Relaxed structures: MgZn6S3Te4

In MgZn6S3Te4, one Te atom in 12 (site 3 of 4) was replaced by P, As or I. All runs used one cell of 42 atoms, in which the atoms and the lattice relaxed.

MgZn6S3Te4 (Cm), relaxed in r2SCAN:
{"group": "Cm", "cell": {"a": 17.916, "b": 4.146, "c": 10.119, "beta": 111.67}, "sites": [["Mg", "2a", 0.1443, 0, 0.9305], ["S", "2a", 0.0046, 0, 0.7488], ["S", "2a", 0.1379, 0, 0.1735], ["S", "2a", 0.2135, 0.5, 0.9009], ["Te", "2a", 0.0745, 0.5, 0.4707], ["Te", "2a", 0.2888, 0, 0.6134], ["Te", "2a", 0.3505, 0.5, 0.316], ["Te", "2a", 0.4311, 0, 0.0261], ["Zn", "2a", 0.0794, 0.5, 0.2131], ["Zn", "2a", 0.2183, 0.5, 0.673], ["Zn", "2a", 0.2683, 0, 0.3417], ["Zn", "2a", 0.3493, 0.5, 0.0558], ["Zn", "2a", 0.4422, 0, 0.7741], ["Zn", "2a", 0.4973, 0.5, 0.5124]]}

MgZn6S3Te4 (Cm), relaxed in PBEsol:
{"group": "Cm", "cell": {"a": 17.801, "b": 4.117, "c": 10.051, "beta": 111.69}, "sites": [["Mg", "2a", 0.1443, 0, 0.9306], ["S", "2a", 0.004, 0, 0.7481], ["S", "2a", 0.1374, 0, 0.1743], ["S", "2a", 0.2142, 0.5, 0.9012], ["Te", "2a", 0.0747, 0.5, 0.471], ["Te", "2a", 0.2888, 0, 0.6131], ["Te", "2a", 0.3505, 0.5, 0.3161], ["Te", "2a", 0.4312, 0, 0.0258], ["Zn", "2a", 0.0794, 0.5, 0.2135], ["Zn", "2a", 0.2184, 0.5, 0.6733], ["Zn", "2a", 0.268, 0, 0.3414], ["Zn", "2a", 0.3497, 0.5, 0.0561], ["Zn", "2a", 0.4422, 0, 0.7735], ["Zn", "2a", 0.4973, 0.5, 0.5122]]}

MgZn6S3Te4 (Cm), relaxed in r2SCAN+D3(BJ):
{"group": "Cm", "cell": {"a": 17.803, "b": 4.123, "c": 10.06, "beta": 111.63}, "sites": [["Mg", "2a", 0.1442, 0, 0.9306], ["S", "2a", 0.0048, 0, 0.7488], ["S", "2a", 0.1376, 0, 0.1732], ["S", "2a", 0.2133, 0.5, 0.9013], ["Te", "2a", 0.0746, 0.5, 0.4706], ["Te", "2a", 0.289, 0, 0.6137], ["Te", "2a", 0.3504, 0.5, 0.316], ["Te", "2a", 0.4311, 0, 0.0259], ["Zn", "2a", 0.0795, 0.5, 0.213], ["Zn", "2a", 0.2183, 0.5, 0.6735], ["Zn", "2a", 0.268, 0, 0.3418], ["Zn", "2a", 0.3493, 0.5, 0.0558], ["Zn", "2a", 0.4426, 0, 0.7739], ["Zn", "2a", 0.4972, 0.5, 0.512]]}

P substituting for Te (site 3 of 4) in MgZn6S3Te4 (Cm), 1 in 12, relaxed in r2SCAN:
42
Lattice="-3.7859 0 9.3732 -8.9965 -6.0969 -0.002 8.9965 -6.0969 0.002" pbc="T T T"
Mg -2.868 -8.155 0.644
Mg 6.12 -6.097 0.647
Mg -2.868 -4.038 0.644
S 4.718 -8.111 0.9
S 4.718 -4.083 0.9
S -4.223 -6.097 0.956
Zn 0.287 -6.097 1.843
Zn 0.176 -10.152 2.096
Zn 0.176 -2.042 2.096
S -1.023 -8.116 2.316
S 7.953 -6.097 2.347
S -1.023 -4.078 2.316
Zn 3.857 -8.109 3.052
Zn -5.133 -6.097 3.104
Zn 3.857 -4.085 3.052
Te -6.685 -8.139 3.643
Te 2.289 -6.097 3.602
Te -6.685 -4.054 3.643
Zn -1.751 -8.099 4.526
Zn -1.751 -4.094 4.526
Zn -10.787 -6.097 4.554
Te -3.345 -10.144 4.958
Te -3.346 -6.097 5.012
Te -3.345 -2.05 4.958
Zn 1.684 -6.097 6.143
Zn -7.274 -8.144 6.197
Zn -7.274 -4.05 6.197
Te -8.907 -6.097 6.42
Te 0.053 -8.125 6.456
Te 0.053 -4.069 6.456
Zn -4.407 -10.157 7.39
Zn -4.407 -2.037 7.39
Zn -4.178 -6.097 7.571
S 3.376 -6.097 7.738
S -5.581 -8.118 7.767
S -5.581 -4.076 7.767
Zn -1.02 -7.885 8.889
Zn -9.84 -6.097 8.869
Zn -1.02 -4.309 8.889
Te -2.434 -10.13 9.126
P -2.472 -6.097 9.141
Te -2.434 -2.063 9.126

P substituting for Te (site 3 of 4) in MgZn6S3Te4 (Cm), 1 in 12, relaxed in PBEsol:
42
Lattice="-3.7661 0 9.3102 -8.9459 -6.0472 -0.0006 8.9459 -6.0472 0.0006" pbc="T T T"
Mg -2.85 -8.09 0.639
Mg 6.087 -6.047 0.641
Mg -2.85 -4.005 0.639
S 4.677 -8.046 0.886
S -4.209 -6.047 0.95
S 4.677 -4.049 0.886
Zn 0.281 -6.047 1.839
Zn 0.176 -10.07 2.084
Zn 0.176 -2.024 2.084
S -1.009 -8.046 2.307
S 7.915 -6.047 2.336
S -1.009 -4.048 2.307
Zn 3.835 -8.042 3.028
Zn 3.835 -4.053 3.028
Zn -5.107 -6.047 3.083
Te -6.65 -8.075 3.622
Te 2.271 -6.047 3.581
Te -6.65 -4.02 3.622
Zn -1.739 -8.033 4.498
Zn -10.726 -6.047 4.528
Zn -1.739 -4.062 4.498
Te -3.329 -10.059 4.923
Te -3.329 -2.035 4.923
Te -3.333 -6.047 4.981
Zn 1.675 -6.047 6.104
Zn -7.231 -8.08 6.16
Zn -7.231 -4.015 6.16
Te 0.048 -8.06 6.416
Te -8.858 -6.047 6.375
Te 0.048 -4.035 6.416
Zn -4.378 -10.076 7.337
Zn -4.378 -2.019 7.337
Zn -4.161 -6.047 7.514
S -5.539 -8.048 7.708
S 3.365 -6.047 7.678
S -5.539 -4.046 7.708
Zn -1.019 -7.822 8.828
Zn -9.788 -6.047 8.807
Zn -1.019 -4.273 8.828
Te -2.422 -10.047 9.065
P -2.467 -6.047 9.081
Te -2.422 -2.047 9.065

P substituting for Te (site 3 of 4) in MgZn6S3Te4 (Cm), 1 in 12, relaxed in r2SCAN+D3(BJ):
42
Lattice="-3.7627 0 9.3199 -8.9441 -6.0587 -0.0031 8.9441 -6.0587 0.0031" pbc="T T T"
Mg -2.85 -8.104 0.638
Mg 6.086 -6.059 0.642
Mg -2.85 -4.014 0.638
S 4.694 -8.061 0.89
S -4.194 -6.059 0.948
S 4.694 -4.056 0.89
Zn 0.277 -6.059 1.835
Zn 0.17 -10.088 2.084
Zn 0.17 -2.03 2.084
S -1.02 -8.062 2.304
S 7.903 -6.059 2.334
S -1.02 -4.056 2.304
Zn 3.836 -8.058 3.03
Zn 3.836 -4.06 3.03
Zn -5.102 -6.059 3.083
Te -6.649 -8.089 3.62
Te 2.272 -6.059 3.58
Te -6.649 -4.028 3.62
Zn -1.739 -8.047 4.504
Zn -10.723 -6.059 4.53
Zn -1.739 -4.07 4.504
Te -3.328 -10.079 4.93
Te -3.328 -2.038 4.93
Te -3.332 -6.059 4.988
Zn 1.679 -6.059 6.108
Zn -7.226 -8.093 6.161
Zn -7.226 -4.024 6.161
Te 0.053 -8.075 6.422
Te -8.855 -6.059 6.382
Te 0.053 -4.043 6.422
Zn -4.378 -10.093 7.347
Zn -4.378 -2.024 7.347
Zn -4.156 -6.059 7.529
S -5.544 -8.064 7.725
S 3.361 -6.059 7.697
S -5.544 -4.054 7.725
Zn -1.011 -7.835 8.841
Zn -9.78 -6.059 8.818
Zn -1.011 -4.282 8.841
Te -2.417 -10.066 9.075
P -2.458 -6.059 9.091
Te -2.417 -2.052 9.075

As substituting for Te (site 3 of 4) in MgZn6S3Te4 (Cm), 1 in 12, spin-polarized, relaxed in r2SCAN:
42
Lattice="-3.7941 0 9.3898 -9.0142 -6.1086 -0.0013 9.0142 -6.1086 0.0013" pbc="T T T"
Mg -2.863 -8.162 0.646
Mg -2.863 -4.055 0.646
Mg 6.144 -6.109 0.655
S 4.753 -8.133 0.917
S -4.233 -6.109 0.943
S 4.753 -4.084 0.917
Zn 0.257 -6.109 1.923
Zn 0.18 -10.171 2.109
Zn 0.18 -2.046 2.109
S -1.034 -8.141 2.34
S -1.034 -4.077 2.34
S 7.975 -6.109 2.357
Zn 3.861 -8.128 3.062
Zn -5.147 -6.109 3.09
Zn 3.861 -4.089 3.062
Te -6.692 -8.152 3.642
Te 2.306 -6.109 3.618
Te -6.692 -4.066 3.642
Zn -1.77 -8.123 4.549
Zn -1.77 -4.094 4.549
Zn -10.81 -6.109 4.565
Te -3.357 -10.17 4.972
Te -3.362 -6.109 4.999
Te -3.357 -2.048 4.972
Zn -7.302 -8.157 6.196
Zn 1.691 -6.109 6.159
Zn -7.302 -4.06 6.196
Te -8.927 -6.109 6.426
Te 0.064 -8.141 6.452
Te 0.064 -4.077 6.452
Zn -4.422 -10.176 7.4
Zn -4.422 -2.041 7.4
Zn -4.252 -6.109 7.525
S -5.611 -8.141 7.769
S 3.383 -6.109 7.759
S -5.611 -4.077 7.769
Zn -0.956 -7.949 8.894
Zn -9.863 -6.109 8.873
Zn -0.956 -4.268 8.894
Te -2.446 -10.149 9.143
Te -2.446 -2.068 9.143
As -2.491 -6.109 9.155

As substituting for Te (site 3 of 4) in MgZn6S3Te4 (Cm), 1 in 12, spin-polarized, relaxed in PBEsol:
42
Lattice="-3.7723 0 9.328 -8.9624 -6.0605 -0.0013 8.9624 -6.0605 0.0013" pbc="T T T"
Mg -2.843 -8.097 0.641
Mg -2.843 -4.024 0.641
Mg 6.109 -6.06 0.65
S 4.714 -8.071 0.907
S -4.219 -6.06 0.933
S 4.714 -4.05 0.907
Zn 0.25 -6.06 1.92
Zn 0.18 -10.092 2.097
Zn 0.18 -2.029 2.097
S -1.02 -8.074 2.332
S 7.936 -6.06 2.347
S -1.02 -4.047 2.332
Zn 3.837 -8.063 3.04
Zn 3.837 -4.058 3.04
Zn -5.119 -6.06 3.066
Te -6.656 -8.088 3.62
Te 2.287 -6.06 3.597
Te -6.656 -4.033 3.62
Zn -1.76 -8.059 4.523
Zn -10.748 -6.06 4.537
Zn -1.76 -4.062 4.523
Te -3.341 -10.089 4.937
Te -3.341 -2.032 4.937
Te -3.347 -6.06 4.965
Zn 1.685 -6.06 6.122
Zn -7.256 -8.094 6.156
Zn -7.256 -4.027 6.156
Te 0.06 -8.077 6.412
Te -8.878 -6.06 6.382
Te 0.06 -4.043 6.412
Zn -4.391 -10.097 7.348
Zn -4.391 -2.024 7.348
Zn -4.231 -6.06 7.469
S -5.567 -8.074 7.71
S 3.373 -6.06 7.701
S -5.567 -4.047 7.71
Zn -0.953 -7.889 8.835
Zn -9.81 -6.06 8.811
Zn -0.953 -4.232 8.835
Te -2.432 -10.068 9.084
As -2.481 -6.06 9.098
Te -2.432 -2.052 9.084

As substituting for Te (site 3 of 4) in MgZn6S3Te4 (Cm), 1 in 12, spin-polarized, relaxed in r2SCAN+D3(BJ):
42
Lattice="-3.7709 0 9.3366 -8.9616 -6.0703 -0.0023 8.9616 -6.0703 0.0023" pbc="T T T"
Mg -2.845 -8.11 0.64
Mg 6.11 -6.07 0.65
Mg -2.845 -4.031 0.64
S 4.729 -8.083 0.907
S -4.204 -6.07 0.934
S 4.729 -4.057 0.907
Zn 0.247 -6.07 1.915
Zn 0.174 -10.107 2.097
Zn 0.174 -2.034 2.097
S -1.031 -8.087 2.328
S 7.925 -6.07 2.343
S -1.031 -4.054 2.328
Zn 3.839 -8.077 3.041
Zn 3.839 -4.064 3.041
Zn -5.116 -6.07 3.068
Te -6.655 -8.101 3.619
Te 2.288 -6.07 3.596
Te -6.655 -4.04 3.619
Zn -1.758 -8.071 4.528
Zn -10.745 -6.07 4.541
Zn -1.758 -4.069 4.528
Te -3.34 -10.106 4.944
Te -3.34 -2.035 4.944
Te -3.347 -6.07 4.974
Zn 1.687 -6.07 6.125
Zn -7.255 -8.106 6.159
Zn -7.255 -4.035 6.159
Te 0.065 -8.09 6.418
Te -8.874 -6.07 6.388
Te 0.065 -4.051 6.418
Zn -4.393 -10.112 7.358
Zn -4.393 -2.029 7.358
Zn -4.229 -6.07 7.483
S -5.574 -8.087 7.727
S 3.368 -6.07 7.718
S -5.574 -4.054 7.727
Zn -0.948 -7.898 8.845
Zn -9.805 -6.07 8.822
Zn -0.948 -4.242 8.845
Te -2.43 -10.084 9.092
As -2.477 -6.07 9.106
Te -2.43 -2.057 9.092

I substituting for Te (site 3 of 4) in MgZn6S3Te4 (Cm), 1 in 12, relaxed in r2SCAN:
42
Lattice="-3.7676 0 9.3864 -8.9782 -6.2844 -0.0122 8.9782 -6.2844 0.0122" pbc="T T T"
Mg -2.854 -8.372 0.663
Mg 6.15 -6.284 0.658
Mg -2.854 -4.196 0.663
S -4.202 -6.284 0.933
S 4.79 -8.374 0.956
S 4.79 -4.195 0.956
Zn 0.167 -10.489 2.133
Zn 0.167 -2.08 2.133
Zn 0.057 -6.284 2.329
S -1.023 -8.396 2.358
S 7.964 -6.284 2.366
S -1.023 -4.173 2.358
Zn 3.828 -8.395 3.095
Zn -5.141 -6.284 3.076
Zn 3.828 -4.174 3.095
Te -6.63 -8.372 3.614
Te 2.354 -6.284 3.603
Te -6.63 -4.196 3.614
Zn -1.813 -8.4 4.579
Zn -10.758 -6.284 4.56
Zn -1.813 -4.169 4.579
Te -3.318 -10.487 4.972
Te -3.303 -6.284 4.976
Te -3.318 -2.082 4.972
Zn -7.301 -8.377 6.162
Zn 1.709 -6.284 6.17
Zn -7.301 -4.192 6.162
Te 0.13 -8.368 6.392
Te -8.857 -6.284 6.41
Te 0.13 -4.201 6.392
Zn -4.64 -6.284 7.254
Zn -4.431 -10.483 7.381
Zn -4.431 -2.086 7.381
S -5.599 -8.399 7.763
S 3.396 -6.284 7.763
S -5.599 -4.17 7.763
Zn -0.737 -8.537 8.835
Zn -0.737 -4.032 8.835
Zn -9.828 -6.284 8.858
Te -2.43 -10.476 9.137
I -2.403 -6.284 9.12
Te -2.43 -2.093 9.137

I substituting for Te (site 3 of 4) in MgZn6S3Te4 (Cm), 1 in 12, relaxed in PBEsol:
42
Lattice="-3.7453 0 9.3197 -8.9188 -6.2406 -0.0096 8.9188 -6.2406 0.0096" pbc="T T T"
Mg 6.11 -6.241 0.648
Mg -2.841 -8.315 0.658
Mg -2.841 -4.166 0.658
S 4.744 -8.312 0.944
S -4.189 -6.241 0.928
S 4.744 -4.17 0.944
Zn 0.163 -10.416 2.123
Zn 0.163 -2.066 2.123
S -1.01 -8.338 2.345
Zn 0.063 -6.241 2.299
S -1.01 -4.143 2.345
S 7.918 -6.241 2.354
Zn 3.798 -8.338 3.068
Zn -5.113 -6.241 3.057
Zn 3.798 -4.143 3.068
Te -6.59 -8.314 3.594
Te 2.338 -6.241 3.577
Te -6.59 -4.167 3.594
Zn -1.798 -8.341 4.546
Zn -10.687 -6.241 4.534
Zn -1.798 -4.14 4.546
Te -3.298 -10.413 4.933
Te -3.281 -6.241 4.938
Te -3.298 -2.068 4.933
Zn -7.25 -8.317 6.127
Zn 1.698 -6.241 6.123
Zn -7.25 -4.164 6.127
Te 0.128 -8.309 6.344
Te 0.128 -4.172 6.344
Te -8.801 -6.241 6.369
Zn -4.589 -6.241 7.212
Zn -4.398 -10.41 7.324
Zn -4.398 -2.071 7.324
S -5.548 -8.34 7.705
S 3.384 -6.241 7.695
S -5.548 -4.141 7.705
Zn -0.752 -8.464 8.769
Zn -9.772 -6.241 8.796
Zn -0.752 -4.017 8.769
Te -2.422 -10.404 9.076
I -2.393 -6.241 9.059
Te -2.422 -2.078 9.076

I substituting for Te (site 3 of 4) in MgZn6S3Te4 (Cm), 1 in 12, relaxed in r2SCAN+D3(BJ):
42
Lattice="-3.7382 0 9.3299 -8.9134 -6.253 -0.0143 8.9134 -6.253 0.0143" pbc="T T T"
Mg -2.836 -8.332 0.657
Mg 6.106 -6.253 0.654
Mg -2.836 -4.174 0.657
S 4.759 -8.329 0.946
S -4.167 -6.253 0.924
S 4.759 -4.177 0.946
Zn 0.158 -10.437 2.123
Zn 0.158 -2.069 2.123
S -1.017 -8.356 2.34
Zn 0.05 -6.253 2.311
S -1.017 -4.15 2.34
S 7.904 -6.253 2.354
Zn 3.802 -8.353 3.073
Zn -5.102 -6.253 3.056
Zn 3.802 -4.153 3.073
Te -6.583 -8.331 3.59
Te 2.337 -6.253 3.576
Te -6.583 -4.175 3.59
Zn -10.678 -6.253 4.535
Zn -1.796 -8.359 4.552
Zn -1.796 -4.147 4.552
Te -3.295 -10.434 4.943
Te -3.277 -6.253 4.949
Te -3.295 -2.071 4.943
Zn -7.241 -8.336 6.126
Zn 1.704 -6.253 6.128
Zn -7.241 -4.17 6.126
Te 0.132 -8.325 6.353
Te -8.789 -6.253 6.371
Te 0.132 -4.181 6.353
Zn -4.602 -6.253 7.217
Zn -4.398 -10.432 7.337
Zn -4.398 -2.074 7.337
S -5.549 -8.358 7.722
S 3.377 -6.253 7.719
S -5.549 -4.148 7.722
Zn -0.737 -8.486 8.783
Zn -9.756 -6.253 8.805
Zn -0.737 -4.02 8.783
Te -2.412 -10.423 9.085
I -2.388 -6.253 9.067
Te -2.412 -2.083 9.085
